Relaxed structures: BaY3Ru

One point defect at a time was put into BaY3Ru: Y vacancy; Ru vacancy; Ba vacancy. The perfect cell has 30 atoms. Its lattice was held, and the atoms relaxed.

BaY3Ru (P63/mmc), relaxed in PBEsol:
{"group": "P6_3/mmc", "cell": {"a": 7.76, "c": 6.08}, "sites": [["Ba", "2c", "1/3", "2/3", 0.25], ["Ru", "2a", 0, 0, 0], ["Y", "6h", 0.1665, 0.333, 0.75]]}

A neutral Y vacancy in BaY3Ru (P63/mmc), 30-atom cell, relaxed in r2SCAN:
{"group": "C2", "cell": {"a": 14.801, "b": 13.695, "c": 10.082, "beta": 96.07}, "sites": [["Ba", "2a", 0, 0.9201, 0], ["Ba", "2b", 0, 0.7536, 0.5], ["Ba", "4c", 0.1582, 0.262, 0.8405], ["Ba", "4c", 0.1606, 0.4141, 0.3206], ["Ru", "4c", 0.0782, 0.5795, 0.9201], ["Ru", "4c", 0.0839, 0.0804, 0.4185], ["Ru", "4c", 0.2484, 0.5821, 0.7474], ["Y", "2b", 0, 0.2436, 0.5], ["Y", "4c", 0.0819, 0.6663, 0.1598], ["Y", "4c", 0.0825, 0.5058, 0.6689], ["Y", "4c", 0.083, 0.0024, 0.6671], ["Y", "4c", 0.0871, 0.1578, 0.1737], ["Y", "4c", 0.1622, 0.7428, 0.8326], ["Y", "4c", 0.1689, 0.9183, 0.3363], ["Y", "4c", 0.247, 0.5083, 0.9964], ["Y", "4c", 0.249, 0.1631, 0.5002]]}

A neutral Y vacancy in BaY3Ru (P63/mmc), 30-atom cell, relaxed in PBEsol:
{"group": "C2", "cell": {"a": 14.425, "b": 13.441, "c": 9.858, "beta": 95.53}, "sites": [["Ba", "2a", 0, 0.9192, 0], ["Ba", "2b", 0, 0.7532, 0.5], ["Ba", "4c", 0.1577, 0.2632, 0.8415], ["Ba", "4c", 0.1599, 0.4143, 0.3175], ["Ru", "4c", 0.0787, 0.5774, 0.9195], ["Ru", "4c", 0.0837, 0.0805, 0.4185], ["Ru", "4c", 0.2488, 0.5821, 0.747], ["Y", "2b", 0, 0.2467, 0.5], ["Y", "4c", 0.0817, 0.5044, 0.6649], ["Y", "4c", 0.0833, 0.6676, 0.1621], ["Y", "4c", 0.0846, 0.0008, 0.6702], ["Y", "4c", 0.0851, 0.1594, 0.1706], ["Y", "4c", 0.1619, 0.7448, 0.8331], ["Y", "4c", 0.1686, 0.9154, 0.3366], ["Y", "4c", 0.2496, 0.5069, 0.9989], ["Y", "4c", 0.25, 0.6651, 0.4965]]}

A neutral Ru vacancy in BaY3Ru (P63/mmc), 30-atom cell, relaxed in r2SCAN:
{"group": "R-3", "cell": {"a": 13.695, "c": 18.769}, "sites": [["Ba", "18f", 0, 0.3347, 0.5841], ["Ru", "3b", 0, 0, 0.5], ["Ru", "6c", 0, 0, 0.1694], ["Ru", "6c", 0, 0, 0.3351], ["Y", "18f", 0, 0.1644, 0.7483], ["Y", "18f", 0.0002, 0.8408, 0.9148], ["Y", "18f", 0.0006, 0.836, 0.5826]]}

A neutral Ru vacancy in BaY3Ru (P63/mmc), 30-atom cell, relaxed in PBEsol:
{"group": "R-3", "cell": {"a": 13.441, "c": 18.239}, "sites": [["Ba", "18f", 0.0004, 0.6653, 0.416], ["Ru", "3b", 0, 0, 0.5], ["Ru", "6c", 0, 0, 0.1695], ["Ru", "6c", 0, 0, 0.3348], ["Y", "18f", 0, 0.1676, 0.7482], ["Y", "18f", 0.0002, 0.1616, 0.0845], ["Y", "18f", 0.0012, 0.8333, 0.5826]]}

A neutral Ba vacancy in BaY3Ru (P63/mmc), 30-atom cell, relaxed in r2SCAN:
{"group": "R32", "cell": {"a": 13.695, "c": 18.769}, "sites": [["Ba", "6c", 0, 0, 0.1676], ["Ba", "9d", 0, 0.3312, 0], ["Ru", "18f", 0.0005, 0.666, 0.4165], ["Y", "9d", 0, 0.8305, 0], ["Y", "9e", 0, 0.5019, 0.5], ["Y", "18f", 0.0009, 0.8303, 0.3358], ["Y", "18f", 0.0049, 0.5072, 0.1666]]}

A neutral Ba vacancy in BaY3Ru (P63/mmc), 30-atom cell, relaxed in PBEsol:
{"group": "R32", "cell": {"a": 13.441, "c": 18.239}, "sites": [["Ba", "6c", 0, 0, 0.1675], ["Ba", "9d", 0, 0.3325, 0], ["Ru", "18f", 0.0005, 0.6658, 0.4164], ["Y", "9d", 0, 0.8338, 0], ["Y", "9e", 0, 0.4988, 0.5], ["Y", "18f", 0.0006, 0.8333, 0.336], ["Y", "18f", 0.0042, 0.5041, 0.1668]]}
